Relaxed structures: In2Ga2AlSb5

In In2Ga2AlSb5, every Sb atom was replaced by P or As. Each began in the structure of In2Ga2AlSb5, and the atoms and the lattice relaxed within its symmetry.

In2Ga2AlSb5 (I-4m2), relaxed in SCAN+rVV10 (VASP):
{"group": "I-4m2", "cell": {"a": 4.436, "c": 31.343}, "sites": [["Al", "2b", 0, 0, 0.5], ["Ga", "4e", 0, 0, 0.2972], ["In", "4e", 0, 0, 0.1019], ["Sb", "2d", 0, 0.5, 0.75], ["Sb", "4f", 0, 0.5, 0.1557], ["Sb", "4f", 0, 0.5, 0.5478]]}

In2Ga2AlSb5 (I-4m2), relaxed in r2SCAN+rVV10 (our DFT code):
{"group": "I-4m2", "cell": {"a": 4.44, "c": 31.432}, "sites": [["Al", "2b", 0, 0, 0.5], ["Ga", "4e", 0, 0, 0.2973], ["In", "4e", 0, 0, 0.1017], ["Sb", "2d", 0, 0.5, 0.75], ["Sb", "4f", 0, 0.5, 0.1557], ["Sb", "4f", 0, 0.5, 0.5474]]}

In2Ga2AlSb5 (I-4m2), relaxed in HISS (our DFT code):
{"group": "I-4m2", "cell": {"a": 4.425, "c": 31.437}, "sites": [["Al", "2b", 0, 0, 0.5], ["Ga", "4e", 0, 0, 0.2974], ["In", "4e", 0, 0, 0.1016], ["Sb", "2d", 0, 0.5, 0.75], ["Sb", "4f", 0, 0.5, 0.1554], ["Sb", "4f", 0, 0.5, 0.5476]]}

In2Ga2AlSb5 (I-4m2), relaxed in rev-vdW-DF2 (CP2K):
{"group": "I-4m2", "cell": {"a": 4.525, "c": 31.97}, "sites": [["Al", "2b", 0, 0, 0.5], ["Ga", "4e", 0, 0, 0.2973], ["In", "4e", 0, 0, 0.1013], ["Sb", "2d", 0, 0.5, 0.75], ["Sb", "4f", 0, 0.5, 0.1553], ["Sb", "4f", 0, 0.5, 0.5471]]}

In2Ga2AlP5 (I-4m2), relaxed in SCAN+rVV10 (VASP):
{"group": "I-4m2", "cell": {"a": 3.963, "c": 28.179}, "sites": [["Al", "2b", 0, 0, 0.5], ["Ga", "4e", 0, 0, 0.297], ["In", "4e", 0, 0, 0.1013], ["P", "2d", 0, 0.5, 0.75], ["P", "4f", 0, 0.5, 0.1563], ["P", "4f", 0, 0.5, 0.5462]]}

In2Ga2AlP5 (I-4m2), relaxed in r2SCAN+rVV10 (our DFT code):
{"group": "I-4m2", "cell": {"a": 3.966, "c": 28.212}, "sites": [["Al", "2b", 0, 0, 0.5], ["Ga", "4e", 0, 0, 0.2968], ["In", "4e", 0, 0, 0.1017], ["P", "2d", 0, 0.5, 0.75], ["P", "4f", 0, 0.5, 0.1568], ["P", "4f", 0, 0.5, 0.5463]]}

In2Ga2AlP5 (I-4m2), relaxed in HSE06 (our DFT code):
{"group": "I-4m2", "cell": {"a": 3.979, "c": 28.316}, "sites": [["Al", "2b", 0, 0, 0.5], ["Ga", "4e", 0, 0, 0.2971], ["In", "4e", 0, 0, 0.1014], ["P", "2d", 0, 0.5, 0.75], ["P", "4f", 0, 0.5, 0.1563], ["P", "4f", 0, 0.5, 0.5463]]}

In2Ga2AlP5 (I-4m2), relaxed in HISS (our DFT code):
{"group": "I-4m2", "cell": {"a": 3.955, "c": 28.162}, "sites": [["Al", "2b", 0, 0, 0.5], ["Ga", "4e", 0, 0, 0.297], ["In", "4e", 0, 0, 0.1016], ["P", "2d", 0, 0.5, 0.75], ["P", "4f", 0, 0.5, 0.1564], ["P", "4f", 0, 0.5, 0.5466]]}

In2Ga2AlAs5 (I-4m2), relaxed in SCAN+rVV10 (VASP):
{"group": "I-4m2", "cell": {"a": 4.112, "c": 29.173}, "sites": [["Al", "2b", 0, 0, 0.5], ["As", "2d", 0, 0.5, 0.75], ["As", "4f", 0, 0.5, 0.1559], ["As", "4f", 0, 0.5, 0.5464], ["Ga", "4e", 0, 0, 0.2973], ["In", "4e", 0, 0, 0.1012]]}

In2Ga2AlAs5 (I-4m2), relaxed in HISS (our DFT code):
{"group": "I-4m2", "cell": {"a": 4.102, "c": 29.175}, "sites": [["Al", "2b", 0, 0, 0.5], ["As", "2d", 0, 0.5, 0.75], ["As", "4f", 0, 0.5, 0.156], ["As", "4f", 0, 0.5, 0.5467], ["Ga", "4e", 0, 0, 0.2972], ["In", "4e", 0, 0, 0.1014]]}

In2Ga2AlAs5 (I-4m2), relaxed in rev-vdW-DF2 (CP2K):
{"group": "I-4m2", "cell": {"a": 4.184, "c": 29.654}, "sites": [["Al", "2b", 0, 0, 0.5], ["As", "2d", 0, 0.5, 0.75], ["As", "4f", 0, 0.5, 0.156], ["As", "4f", 0, 0.5, 0.5461], ["Ga", "4e", 0, 0, 0.297], ["In", "4e", 0, 0, 0.1012]]}

In2Ga2AlAs5 (I-4m2), held on the lattice of In2Ga2AlSb5, relaxed in r2SCAN (our DFT code):
{"group": "I-4m2", "cell": {"a": 4.46, "c": 31.578}, "sites": [["Al", "2b", 0, 0, 0.5], ["As", "2d", 0, 0.5, 0.75], ["As", "4f", 0, 0.5, 0.1549], ["As", "4f", 0, 0.5, 0.5465], ["Ga", "4e", 0, 0, 0.2977], ["In", "4e", 0, 0, 0.1008]]}

In2Ga2AlAs5 (I-4m2), held on the lattice of In2Ga2AlSb5, relaxed in PBEsol (our DFT code):
{"group": "I-4m2", "cell": {"a": 4.445, "c": 31.383}, "sites": [["Al", "2b", 0, 0, 0.5], ["As", "2d", 0, 0.5, 0.75], ["As", "4f", 0, 0.5, 0.1549], ["As", "4f", 0, 0.5, 0.5466], ["Ga", "4e", 0, 0, 0.2977], ["In", "4e", 0, 0, 0.1009]]}

In2Ga2AlAs5 (I-4m2), held on the lattice of In2Ga2AlSb5, relaxed in SCAN+rVV10 (VASP):
{"group": "I-4m2", "cell": {"a": 4.436, "c": 31.346}, "sites": [["Al", "2b", 0, 0, 0.5], ["As", "2d", 0, 0.5, 0.75], ["As", "4f", 0, 0.5, 0.1543], ["As", "4f", 0, 0.5, 0.5463], ["Ga", "4e", 0, 0, 0.298], ["In", "4e", 0, 0, 0.1002]]}

In2Ga2AlAs5 (I-4m2), held on the lattice of In2Ga2AlSb5, relaxed in r2SCAN+rVV10 (our DFT code):
{"group": "I-4m2", "cell": {"a": 4.44, "c": 31.432}, "sites": [["Al", "2b", 0, 0, 0.5], ["As", "2d", 0, 0.5, 0.75], ["As", "4f", 0, 0.5, 0.1551], ["As", "4f", 0, 0.5, 0.5466], ["Ga", "4e", 0, 0, 0.2976], ["In", "4e", 0, 0, 0.1009]]}

In2Ga2AlAs5 (I-4m2), held on the lattice of In2Ga2AlSb5, relaxed in HSE06 (our DFT code):
{"group": "I-4m2", "cell": {"a": 4.454, "c": 31.624}, "sites": [["Al", "2b", 0, 0, 0.5], ["As", "2d", 0, 0.5, 0.75], ["As", "4f", 0, 0.5, 0.1546], ["As", "4f", 0, 0.5, 0.5465], ["Ga", "4e", 0, 0, 0.2978], ["In", "4e", 0, 0, 0.1006]]}

In2Ga2AlAs5 (I-4m2), held on the lattice of In2Ga2AlSb5, relaxed in HISS (our DFT code):
{"group": "I-4m2", "cell": {"a": 4.425, "c": 31.443}, "sites": [["Al", "2b", 0, 0, 0.5], ["As", "2d", 0, 0.5, 0.75], ["As", "4f", 0, 0.5, 0.1548], ["As", "4f", 0, 0.5, 0.5469], ["Ga", "4e", 0, 0, 0.2978], ["In", "4e", 0, 0, 0.1009]]}

In2Ga2AlAs5 (I-4m2), held on the lattice of In2Ga2AlSb5, relaxed in rev-vdW-DF2 (CP2K):
{"group": "I-4m2", "cell": {"a": 4.525, "c": 31.97}, "sites": [["Al", "2b", 0, 0, 0.5], ["As", "2d", 0, 0.5, 0.75], ["As", "4f", 0, 0.5, 0.1547], ["As", "4f", 0, 0.5, 0.5461], ["Ga", "4e", 0, 0, 0.2975], ["In", "4e", 0, 0, 0.1006]]}
